Relaxed structures: HfMoC

In HfMoC, every C atom was replaced by N or Si. Each began in the structure of HfMoC, and the atoms and the lattice relaxed within its symmetry.

HfMoC (P3m1), relaxed in LDA (Quantum ESPRESSO):
{"group": "P3m1", "cell": {"a": 3.086, "c": 4.923}, "sites": [["C", "1a", 0, 0, 0.0124], ["Hf", "1c", "2/3", "1/3", 0.7421], ["Mo", "1b", "1/3", "2/3", 0.2454]]}

HfMoC (P3m1), relaxed in r2SCAN (our DFT code):
{"group": "P3m1", "cell": {"a": 3.125, "c": 4.995}, "sites": [["C", "1a", 0, 0, 0.0117], ["Hf", "1c", "2/3", "1/3", 0.7421], ["Mo", "1b", "1/3", "2/3", 0.2461]]}

HfMoN (P3m1), relaxed in LDA (Quantum ESPRESSO):
{"group": "P3m1", "cell": {"a": 3.107, "c": 4.732}, "sites": [["Hf", "1c", "2/3", "1/3", 0.7484], ["Mo", "1b", "1/3", "2/3", 0.2423], ["N", "1a", 0, 0, 0.0093]]}

HfMoSi (P3m1), relaxed in LDA (Quantum ESPRESSO):
{"group": "P3m1", "cell": {"a": 3.271, "c": 5.487}, "sites": [["Hf", "1c", "2/3", "1/3", 0.678], ["Mo", "1b", "1/3", "2/3", 0.3007], ["Si", "1a", 0, 0, 0.0213]]}

HfMoSi (P3m1), relaxed in r2SCAN (our DFT code):
{"group": "P3m1", "cell": {"a": 3.337, "c": 5.519}, "sites": [["Hf", "1c", "2/3", "1/3", 0.6826], ["Mo", "1b", "1/3", "2/3", 0.2952], ["Si", "1a", 0, 0, 0.0222]]}

HfMoSi (P3m1), relaxed in PBE (CP2K):
{"group": "P3m1", "cell": {"a": 3.349, "c": 5.541}, "sites": [["Hf", "1c", "2/3", "1/3", 0.6826], ["Mo", "1b", "1/3", "2/3", 0.2965], ["Si", "1a", 0, 0, 0.0209]]}

HfMoN (P3m1), held on the lattice of HfMoC, relaxed in LDA (Quantum ESPRESSO):
{"group": "P3m1", "cell": {"a": 3.087, "c": 4.922}, "sites": [["Hf", "1c", "2/3", "1/3", 0.7492], ["Mo", "1b", "1/3", "2/3", 0.2413], ["N", "1a", 0, 0, 0.0095]]}

HfMoN (P3m1), held on the lattice of HfMoC, relaxed in r2SCAN (our DFT code):
{"group": "P3m1", "cell": {"a": 3.125, "c": 4.997}, "sites": [["Hf", "1c", "2/3", "1/3", 0.7484], ["Mo", "1b", "1/3", "2/3", 0.2448], ["N", "1a", 0, 0, 0.0068]]}
